Crystal record: MgPbZn4S6 (R3m)

This crystal was modelled from MgCdZn4S6 (R3m; itself made from ZnS by substitution) by replacing Cd by Pb.

The geometry is from LDA (VASP, 450 eV cutoff) under symmetry constraints. Single-point runs followed with r2SCAN (VASP). Values from the machine-learned potential PET-OMat-S follow a separate relaxation.

Computing times, on virtual CPUs of a shared server
Method | k-points | One run
LDA (VASP) | 8×8×8 | 5.2 min on 2 CPUs
r2SCAN (VASP) | 8×8×8 | 27 min on 8 CPUs
PET-OMat-S | n/a | under 1 s on 1 CPU
One run is the wall time to compute the 12-atom cell from scratch, at fixed geometry with those k-points, plus any analysis of its bands, orbitals and charges, which differs between methods.

A machine-learned potential finds that this structure, once disturbed, distorts and gains at least 22 meV per atom. Spin-orbit coupling is left out of the properties listed below, though the crystal holds Pb. The formation energy's elemental references include the S8 molecule.

data_MgPbZn4S6
_symmetry_space_group_name_H-M 'R3m'
_symmetry_Int_Tables_number 160
_cell_length_a 3.82
_cell_length_b 3.82
_cell_length_c 59.867
_cell_angle_alpha 90
_cell_angle_beta 90
_cell_angle_gamma 120
loop_
_atom_site_label
_atom_site_fract_x
_atom_site_fract_y
_atom_site_fract_z
Mg1 0 0 0.7263
S1 0 0 0.4071
S2 0 0 0.9683
S3 0 0 0.5589
S4 0 0 0.791
S5 0 0 0.6852
S6 0 0 0.1747
Zn1 0 0 0.4459
Zn2 0 0 0.8299
Zn3 0 0 0.0069
Zn4 0 0 0.2135
Pb1 0 0 0.6089

At 0 K, PET-OMat-S finds a vibration that is very soft or unstable.

Band gap (eV): LDA gives 0.59, r2SCAN gives 0.91
Formation energy (eV/atom): LDA gives −0.865, PET-OMat-S gives −0.807
Volume per atom (Å³): LDA gives 21.02, PET-OMat-S gives 22.71
Harmonic-mean electron mass (m_e): LDA gives 0.883

In LDA the gap is indirect; the valence edge is mainly S p; the conduction edge is mainly Pb p and S p.